Relaxed structures: Bi2Sb2SeTe5

In a sheet of Bi2Sb2SeTe5, a fraction x of the Te atoms was replaced by S. Every composition used one cell of 10 atoms with 5 of these sites, and the atoms and the in-plane lattice relaxed.

A sheet of Bi2Sb2SeTe5, relaxed in PBE:
10
Lattice="4.3267 0 0 0 7.4945 0 0 0 20.4148" pbc="T T F"
Te 2.163 6.257 6.465
Te 0 2.469 6.616
Bi 0 5.04 8.26
Bi 2.163 1.178 8.372
Se 0 0.001 10.318
Te 2.163 3.75 10.308
Sb 0 2.459 12.237
Sb 2.163 6.309 12.156
Te 0 5.018 13.827
Te 2.163 1.243 13.953

A sheet of Bi2Sb2SeTe4S, relaxed in PBE:
10
Lattice="4.268 0 0 0 7.4034 0 0 0 20.3818" pbc="T T F"
Te 2.134 6.185 6.432
Te 0 2.434 6.583
Bi 0 4.965 8.212
Bi 2.134 1.186 8.419
Se 0 0.035 10.332
Te 2.134 3.691 10.366
Sb 0 2.334 12.216
Sb 2.134 6.313 12.31
S 2.134 1.187 13.554
Te 0 4.985 13.926

A sheet of Bi2Sb2SeTe2S3, relaxed in PBE:
10
Lattice="4.1347 0 0 0 7.131 0 0 0 20.0429" pbc="T T F"
Te 0 2.379 6.291
S 2.067 5.895 6.85
Bi 2.067 1.164 8.165
Bi 0 4.727 8.249
Se 0 0.023 10.114
S 2.067 3.509 10.115
Sb 0 2.368 11.829
Sb 2.067 6.025 12.031
S 2.067 1.203 13.221
Te 0 4.795 13.768

A sheet of Bi2Sb2SeTeS4, relaxed in PBE:
10
Lattice="4.0782 0 0 0 7.0691 0 0 0 19.9299" pbc="T T F"
S 0 2.386 6.617
S 2.039 5.843 6.689
Bi 2.039 1.206 8.069
Bi 0 4.663 8.076
Se 0 0.031 10.006
S 2.039 3.457 10.013
Sb 0 2.334 11.72
Sb 2.039 5.96 11.982
S 2.039 1.179 13.161
Te 0 4.751 13.729

A sheet of Bi2Sb2SeS5, relaxed in PBE:
10
Lattice="4.0148 0 0 0 6.9551 0 0 0 19.817" pbc="T T F"
S 0 2.326 6.541
S 2.007 5.779 6.617
Bi 2.007 1.175 8.006
Bi 0 4.604 8.08
Se 0 0.002 10.006
S 2.007 3.477 10.012
Sb 0 2.349 11.84
Sb 2.007 5.781 11.895
S 2.007 1.171 13.215
S 0 4.632 13.277
